Computed properties of ScHfRuNi (F-43m)

This crystal was modelled from ScHfRuCo (F-43m) by replacing Co by Ni.

r2SCAN: meta-GGA DFT, gave the structure
HSE06: hybrid DFT, relaxed for itself

Computing times, on virtual CPUs of a shared Intel Xeon server
Method | k-points | One run
r2SCAN | 11×11×11 | 59 s on 1 CPU
r2SCAN+rVV10 | 11×11×11 | 33 s on 1 CPU
HSE06 | 9×9×9 | 80 s on 6 CPUs
HISS+SOC | 9×9×9 | 3.6 min on 16 CPUs
One run is the wall time to compute the 4-atom cell from scratch, at fixed geometry with those k-points, plus any analysis of its bands, orbitals and charges, which differs between methods.

The properties listed below are for a state with no moment on Ni. The plasma energy is the unscreened one, from the bands' slopes on the Fermi surface, which was sampled on a fine grid of its own, and not on the k-mesh. It is not the plasmon's energy, which is shifted by transitions between bands. Among metals that have been measured, Drude fits to optical data mostly come within 10% of such values for simple and noble metals. They are up to about 40% lower for transition metals and their compounds, and lower still for strongly correlated ones. Spin-orbit coupling can matter with Hf: in tests on metals with 5d elements, it lowered the plasma energy by 5% typically and 17% at most. The resistivity is only the part that phonons cause in a perfect, ordered crystal, by the Boltzmann equation with harmonic phonons and no thermal expansion. In tests, half of 74 compounds measured 1.1 to 2 times r2SCAN's value, or 1.2 to 2.1 times PBEsol's, in part from their defects. A quarter measured more, carbides often several times as much, and a few about a third less than was computed. Spin-orbit coupling is left out, and can matter with Hf: in tests with Ta, W, Re, Ir and Pt, leaving it out put the resistivity 4 to 36% low. HSE06 tends to make a metal's bands too wide and its moments too large, so a GGA is often nearer to measurement.

Property | r2SCAN | HSE06
Formation energy (eV/atom) | −0.603 | −0.660
Volume per atom (Å³) | 16.19 | 16.19
Resistivity from phonons at 300 K (mean over directions), in μΩ cm | 11.2 | n/a
Drude plasma energy (mean over directions), in eV | 5.20 | n/a

It has no band gap in r2SCAN. It has none in HSE06 or HISS+SOC either.

At 0 K, r2SCAN finds no imaginary vibration in a supercell of 256 atoms.

Cubic, F-43m (No. 216), with a = 6.374 Å
Sc 4a (0, 0, 0)
Ni 4c (1/4, 1/4, 1/4)
Ru 4d (1/4, 1/4, 3/4)
Hf 4b (0, 0, 1/2)